Relaxed structures: Hf2TiSiO8

In Hf2TiSiO8, one Si atom in 4 was replaced by Al or In. All runs used one cell of 48 atoms, in which the atoms and the lattice relaxed.

Hf2TiSiO8 (I-4m2), relaxed in r2SCAN+D3(BJ)-ATM:
{"group": "I-4m2", "cell": {"a": 6.664, "c": 6.166}, "sites": [["Hf", "2a", 0, 0, 0], ["Hf", "2d", 0, 0.5, 0.75], ["O", "8i", 0, 0.1836, 0.6752], ["O", "8i", 0, 0.3069, 0.0493], ["Si", "2b", 0, 0, 0.5], ["Ti", "2c", 0, 0.5, 0.25]]}

Al substituting for Si in Hf2TiSiO8 (I-4m2), 1 in 4, spin-polarized, relaxed in r2SCAN:
{"group": "I-42m", "cell": {"a": 9.449, "c": 12.428}, "sites": [["Al", "2b", 0, 0, 0.5], ["Hf", "4c", 0, 0.5, 0], ["Hf", "4e", 0, 0, 0.2486], ["Hf", "8i", 0.2496, 0.2496, 0.1277], ["O", "8i", 0.092, 0.092, 0.0866], ["O", "8i", 0.0951, 0.0951, 0.5963], ["O", "8i", 0.1534, 0.1534, 0.2744], ["O", "8i", 0.1537, 0.1537, 0.7811], ["O", "16j", 0.0914, 0.408, 0.1632], ["O", "16j", 0.1519, 0.3455, 0.4767], ["Si", "2a", 0, 0, 0], ["Si", "4d", 0, 0.5, 0.25], ["Ti", "8i", 0.2483, 0.2483, 0.3772]]}

Al substituting for Si in Hf2TiSiO8 (I-4m2), 1 in 4, spin-polarized, relaxed in PBEsol:
{"group": "I-42m", "cell": {"a": 9.447, "c": 12.381}, "sites": [["Al", "2b", 0, 0, 0.5], ["Hf", "4c", 0, 0.5, 0], ["Hf", "4e", 0, 0, 0.2495], ["Hf", "8i", 0.2496, 0.2496, 0.6277], ["O", "8i", 0.0923, 0.0923, 0.0875], ["O", "8i", 0.0951, 0.0951, 0.5975], ["O", "8i", 0.1536, 0.1536, 0.7812], ["O", "8i", 0.1538, 0.1538, 0.2739], ["O", "16j", 0.0915, 0.408, 0.1621], ["O", "16j", 0.1519, 0.3453, 0.477], ["Si", "2a", 0, 0, 0], ["Si", "4d", 0, 0.5, 0.25], ["Ti", "8i", 0.2482, 0.2482, 0.3772]]}

Al substituting for Si in Hf2TiSiO8 (I-4m2), 1 in 4, spin-polarized, relaxed in r2SCAN+D3(BJ)-ATM:
{"group": "I-42m", "cell": {"a": 9.433, "c": 12.412}, "sites": [["Al", "2b", 0, 0, 0.5], ["Hf", "4c", 0, 0.5, 0], ["Hf", "4e", 0, 0, 0.2487], ["Hf", "8i", 0.2495, 0.2495, 0.1277], ["O", "8i", 0.0921, 0.0921, 0.0866], ["O", "8i", 0.0952, 0.0952, 0.5962], ["O", "8i", 0.1534, 0.1534, 0.2744], ["O", "8i", 0.1536, 0.1536, 0.781], ["O", "16j", 0.0914, 0.4079, 0.1632], ["O", "16j", 0.1519, 0.3455, 0.4768], ["Si", "2a", 0, 0, 0], ["Si", "4d", 0, 0.5, 0.25], ["Ti", "8i", 0.2483, 0.2483, 0.3772]]}

In substituting for Si in Hf2TiSiO8 (I-4m2), 1 in 4, spin-polarized, relaxed in r2SCAN:
{"group": "I-42m", "cell": {"a": 9.458, "c": 12.651}, "sites": [["Hf", "4c", 0, 0.5, 0], ["Hf", "4e", 0, 0, 0.2396], ["Hf", "8i", 0.2465, 0.2465, 0.1301], ["In", "2b", 0, 0, 0.5], ["O", "8i", 0.0924, 0.0924, 0.0839], ["O", "8i", 0.1002, 0.1002, 0.6174], ["O", "8i", 0.1527, 0.1527, 0.796], ["O", "8i", 0.1535, 0.1535, 0.2711], ["O", "16j", 0.0897, 0.4066, 0.1643], ["O", "16j", 0.1481, 0.3413, 0.4788], ["Si", "2a", 0, 0, 0], ["Si", "4d", 0, 0.5, 0.25], ["Ti", "8i", 0.2437, 0.2437, 0.3796]]}

In substituting for Si in Hf2TiSiO8 (I-4m2), 1 in 4, spin-polarized, relaxed in PBEsol:
{"group": "I-42m", "cell": {"a": 9.455, "c": 12.593}, "sites": [["Hf", "4c", 0, 0.5, 0], ["Hf", "4e", 0, 0, 0.2395], ["Hf", "8i", 0.2469, 0.2469, 0.13], ["In", "2b", 0, 0, 0.5], ["O", "8i", 0.0926, 0.0926, 0.0848], ["O", "8i", 0.0999, 0.0999, 0.6182], ["O", "8i", 0.153, 0.153, 0.7956], ["O", "8i", 0.1535, 0.1535, 0.2707], ["O", "16j", 0.0897, 0.4066, 0.163], ["O", "16j", 0.1483, 0.3412, 0.4792], ["Si", "2a", 0, 0, 0], ["Si", "4d", 0, 0.5, 0.25], ["Ti", "8i", 0.2433, 0.2433, 0.3796]]}

In substituting for Si in Hf2TiSiO8 (I-4m2), 1 in 4, spin-polarized, relaxed in r2SCAN+D3(BJ)-ATM:
{"group": "I-42m", "cell": {"a": 9.442, "c": 12.633}, "sites": [["Hf", "4c", 0, 0.5, 0], ["Hf", "4e", 0, 0, 0.2395], ["Hf", "8i", 0.2465, 0.2465, 0.1301], ["In", "2b", 0, 0, 0.5], ["O", "8i", 0.0925, 0.0925, 0.0839], ["O", "8i", 0.1002, 0.1002, 0.6174], ["O", "8i", 0.1528, 0.1528, 0.7958], ["O", "8i", 0.1534, 0.1534, 0.2711], ["O", "16j", 0.0897, 0.4065, 0.1642], ["O", "16j", 0.148, 0.3412, 0.4789], ["Si", "2a", 0, 0, 0], ["Si", "4d", 0, 0.5, 0.25], ["Ti", "8i", 0.2435, 0.2435, 0.3796]]}
